Tm2Pr3Ni2Cd4 (Pbam)

The starting structure is that of Pr5Pt2In4 (Pbam), with the Pr on one of its sites replaced by Tm, Pt replaced by Ni, and In replaced by Cd.

Method
VASP relaxed the atoms and the lattice in PBE, with PBE PAW potentials (Ni_pv, Cd, Pr_3, Tm_3), a 520 eV cutoff, Gaussian smearing of 0.1 eV and 3×2×7 k-points along the computed cell's own vectors. The spins are collinear and spin–orbit coupling is left out, so no moment has an orbital part. An atom's moment is the part within a sphere round it, so the atoms' moments needn't add up to the cell's.

Computing times, on virtual CPUs of a shared Intel Xeon server
Method | k-points | Work | Runs | Total CPU time
PBE (VASP) | 3×2×7 | 1 cell of 22 atoms, relaxed | 5 | 10 h
A total includes any relaxation, mostly from another method's geometry, and further runs for band edges, spin states, other properties or references, whose cells and meshes can differ.

The 4f electrons of Pr are frozen in the core, as in Pr³⁺, so no computed moment includes theirs. By Hund's rules the free ion has 3.2 μB, from spin and orbit together, and a crystal's field can lower that. The 4f electrons of Tm are frozen in the core, as in Tm³⁺, so no computed moment includes theirs. By Hund's rules the free ion has 7 μB, from spin and orbit together, and a crystal's field can lower that. The PBE formation energy is against the pure elements, each relaxed by the same method, and has no fitted corrections. In a test on known compounds, such values lay typically 0.05 eV per atom from measured enthalpies, and over 0.18 in one case of ten. It doesn't show whether the crystal is stable against other compounds.

Results
Property | Method and value
Net spin moment of the 22-atom cell, without the 4f electrons of Pr and Tm | PBE gives 0.00 μB
Formation energy | PBE gives −0.358 eV/atom
Volume | PBE gives 24.36 Å³ per atom

In PBE the state given has no atom with a moment of 0.1 μB or more, and no gap or one of under 0.1 eV. Its spins started with sizes of 1.5 μB on Ni. The crystal was first relaxed from a start with parallel spins, and two other patterns of signs were then tried at that geometry. Both ended with much the same moments as the first. An order that wasn't tried may lie lower. The relaxation kept the symmetry of the atoms and their starting spins. Any distortions of under 0.02 Å were then averaged out.

Structure
The crystal is orthorhombic, Pbam (No. 55), with a = 7.950 Å, b = 18.637 Å, c = 3.617 Å. These and the sites are of the conventional cell, and the computed one has 22 atoms.

Element | Site | Position | Spin moment in PBE, without the 4f electrons of Pr and Tm (μB)
Ni | 4h | 0.0296, 0.3015, 1/2 | 0.00
Cd | 4h | 0.4397, 0.3444, 1/2 | 0.00
Cd | 4h | 0.2838, 0.0792, 1/2 | 0.00
Pr | 4g | 0.1173, 0.4122, 0 | 0.00
Pr | 2a | 0, 0, 0 | 0.00
Tm | 4g | 0.2538, 0.2247, 0 | 0.00